Relaxed structures: La3FeO6

The amount of N in La3FeO6 was varied, by putting it in place of one O atom (next to 1 Fe) in cells of 20 and 10 atoms. In each cell the atoms and the lattice relaxed.

La3FeO6 (R3), spin-polarized, relaxed in r2SCAN:
{"group": "R3", "cell": {"a": 5.964, "c": 14.66}, "sites": [["Fe", "3a", 0, 0, 0.2188], ["La", "3a", 0, 0, 0.4911], ["La", "3a", 0, 0, 0.7262], ["La", "3a", 0, 0, 0.9925], ["O", "9b", 0.0079, 0.3968, 0.9504], ["O", "9b", 0.0759, 0.6891, 0.7913]]}

N substituting for O (next to 1 Fe) in La3FeO6 (R3), 16.7% N, spin-polarized, relaxed in PBEsol:
10
Lattice="3.2654 5.5615 -0.3472 -2.636 5.199 -0.2747 -0.266 -3.8745 4.8494" pbc="T T T"
La 0.424 7.179 0.386
O -2.135 3.8 1.451
O 0.868 1.356 1.557
La 0.306 3.72 1.651
O 1.569 5.767 1.873
Fe 0.185 0.01 2.966
O 1.717 3.319 3.595
N -1.024 4.722 3.613
La 0.468 6.77 3.952
O -0.407 1.097 4.349

N substituting for O (next to 1 Fe) in La3FeO6 (R3), 16.7% N, spin-polarized, relaxed in r2SCAN:
10
Lattice="3.2888 5.5822 -0.3442 -2.6634 5.2242 -0.2597 -0.2745 -3.8797 4.8949" pbc="T T T"
La 0.423 7.209 0.396
O -2.166 3.822 1.482
O 0.88 1.359 1.598
La 0.297 3.736 1.682
O 1.571 5.797 1.899
Fe 0.175 0.014 2.995
O 1.735 3.362 3.658
N -1.051 4.748 3.662
La 0.458 6.816 4.004
O -0.423 1.106 4.391
